Crystal record: Dy4Ni2InGe4 (C2/m)

The starting structure is Materials Project mp-20748.

Method
VASP relaxed the atoms and the lattice in PBE, with PBE PAW potentials (Ni_pv, Ge_d, In_d, Dy_3), a 520 eV cutoff, Gaussian smearing of 0.1 eV and 6×4×6 k-points along the computed cell's own vectors. The spins are collinear and spin–orbit coupling is left out, so no moment has an orbital part. An atom's moment is the part within a sphere round it, so the atoms' moments needn't add up to the cell's.

Computing times, on virtual CPUs of a shared Intel Xeon server
Method | k-points | Work | Runs | Total CPU time
PBE (VASP) | 6×4×6 | 1 cell of 11 atoms, relaxed | 6 | 10 h
A total includes any relaxation, mostly from another method's geometry, and further runs for band edges, spin states, other properties or references, whose cells and meshes can differ.

The 4f electrons of Dy are frozen in the core, as in Dy³⁺, so no computed moment includes theirs. By Hund's rules the free ion has 10 μB, from spin and orbit together, and a crystal's field can lower that. The PBE formation energy is against the pure elements, each relaxed by the same method, and has no fitted corrections. In a test on known compounds, such values lay typically 0.05 eV per atom from measured enthalpies, and over 0.18 in one case of ten. It doesn't show whether the crystal is stable against other compounds.

Structure
The crystal is monoclinic, C2/m (No. 12), with a = 15.519 Å, b = 4.244 Å, c = 7.047 Å, β = 108.7°. These and the sites are of the conventional cell, and the computed one has 11 atoms.

Element | Site | Position | Spin moment in PBE, without the 4f electrons of Dy (μB)
Ni | 4i | 0.2158, 0, 0.6501 | 0.00
Ge | 4i | 0.0645, 0, 0.6631 | 0.00
Ge | 4i | 0.2053, 0, 0.2769 | 0.00
In | 2a | 0, 0, 0 | 0.00
Dy | 4i | 0.3444, 0, 0.0616 | 0.00
Dy | 4i | 0.5927, 0, 0.3924 | 0.00

Results
Net spin moment of the 11-atom cell, without the 4f electrons of Dy: PBE gives 0.00 μB
Formation energy: PBE gives −0.785 eV/atom
Volume: PBE gives 19.98 Å³ per atom

In PBE the state given has no atom with a moment of 0.1 μB or more, and no gap or one of under 0.1 eV. Its spins started with sizes of 1.5 μB on Ni. The crystal was first relaxed from a start with parallel spins, and two other patterns of signs were then tried at that geometry. Both ended with much the same moments as the first. An order that wasn't tried may lie lower. The relaxation kept the symmetry of the atoms and their starting spins. Any distortions of under 0.02 Å were then averaged out.